Relaxed structures: Sn3SSe5

Sheets with different numbers of layers were taken from layered Sn3SSe5, stacked as in the bulk. Each sheet stands free in vacuum, and its atoms and in-plane lattice relaxed.

Sn3SSe5 (Cm), relaxed in PBE+D3(BJ):
{"group": "Cm", "cell": {"a": 13.676, "b": 3.814, "c": 8.9, "beta": 103.34}, "sites": [["S", "2a", 0.1354, 0.5, 0.0309], ["Se", "2a", 0.0223, 0, 0.3123], ["Se", "2a", 0.1919, 0.5, 0.6439], ["Se", "2a", 0.3106, 0, 0.3497], ["Se", "2a", 0.3549, 0, 0.9751], ["Se", "2a", 0.4822, 0.5, 0.6909], ["Sn", "2a", 0.0003, 0, 0.0017], ["Sn", "2a", 0.1663, 0.5, 0.3306], ["Sn", "2a", 0.336, 0, 0.6648]]}

A sheet of Sn3SSe5 (Cm), 2 layers, relaxed in PBE+D3(BJ):
18
Lattice="10.058 -0.0016 0 -0.7213 3.7418 0 0 0 22.223" pbc="T T F"
Se 4.269 0.823 6.508
Se 7.222 3.333 6.5
S 0.711 2.078 6.711
Sn 6.466 1.246 8.091
Sn 2.85 2.49 8.126
Sn 0.008 0.002 8.154
Se 2.162 0.417 9.747
Se 8.589 1.656 9.735
Se 5.037 2.911 9.697
Se 4.339 0.836 12.486
Se 0.68 2.072 12.495
S 7.181 3.325 12.665
Sn 6.479 1.249 14.107
Sn 2.871 2.494 14.089
Sn 9.309 3.735 14.104
Se 2.152 0.415 15.688
Se 8.616 1.661 15.719
Se 5.017 2.907 15.702

A sheet of Sn3SSe5 (Cm), 4 layers, relaxed in r2SCAN+D3(BJ):
36
Lattice="10.0338 -0.0007 0 -0.7192 3.731 0 0 0 34.1936" pbc="T T F"
Se 4.258 0.821 6.194
Se 7.197 3.322 6.192
S 0.705 2.071 6.389
Sn 0.006 0.001 7.816
Sn 6.446 1.243 7.764
Sn 2.838 2.482 7.787
Se 5.014 2.901 9.343
Se 2.152 0.415 9.387
Se 8.571 1.652 9.379
Se 4.327 0.834 12.402
Se 0.674 2.065 12.407
S 7.155 3.314 12.585
Sn 6.454 1.244 14.012
Sn 2.86 2.486 13.979
Sn 9.284 3.724 13.993
Se 2.146 0.414 15.555
Se 8.595 1.657 15.589
Se 4.991 2.897 15.581
Se 0.738 2.077 18.608
Se 7.121 3.307 18.613
S 4.287 0.826 18.789
Sn 6.415 1.237 20.199
Sn 2.867 2.487 20.215
Sn 9.306 3.729 20.185
Se 2.123 0.409 21.786
Se 8.591 1.656 21.761
Se 5.007 2.9 21.793
Se 4.253 0.82 24.824
Se 7.179 3.319 24.817
S 0.702 2.07 24.989
Sn 0.002 0 26.415
Sn 6.436 1.241 26.398
Sn 2.825 2.479 26.41
Se 2.135 0.411 28.004
Se 8.578 1.653 27.988
Se 4.998 2.898 27.974

A sheet of Sn3SSe5 (Cm), 4 layers, relaxed in PBE+D3(BJ):
36
Lattice="10.0634 -0.0017 0 -0.7217 3.744 0 0 0 34.1936" pbc="T T F"
Se 4.268 0.823 6.485
Se 7.227 3.335 6.477
S 0.71 2.078 6.692
Sn 0.007 0.001 8.134
Sn 6.468 1.247 8.065
Sn 2.851 2.491 8.105
Se 2.163 0.417 9.726
Se 8.59 1.656 9.713
Se 5.04 2.913 9.672
Se 4.348 0.838 12.474
Se 0.671 2.071 12.484
S 7.176 3.325 12.675
Sn 6.473 1.248 14.117
Sn 2.87 2.495 14.067
Sn 9.314 3.737 14.097
Se 2.161 0.417 15.669
Se 8.623 1.662 15.713
Se 4.998 2.905 15.702
Se 0.744 2.085 18.481
Se 7.134 3.317 18.493
S 4.298 0.828 18.679
Sn 6.434 1.24 20.104
Sn 2.871 2.495 20.12
Sn 9.332 3.74 20.077
Se 2.121 0.409 21.707
Se 8.622 1.662 21.679
Se 5.02 2.909 21.718
Se 4.26 0.821 24.49
Se 7.198 3.329 24.48
S 0.702 2.077 24.658
Sn 10.062 -0.002 26.099
Sn 6.452 1.244 26.083
Sn 2.83 2.487 26.098
Se 2.137 0.412 27.712
Se 8.6 1.658 27.694
Se 5.011 2.908 27.682
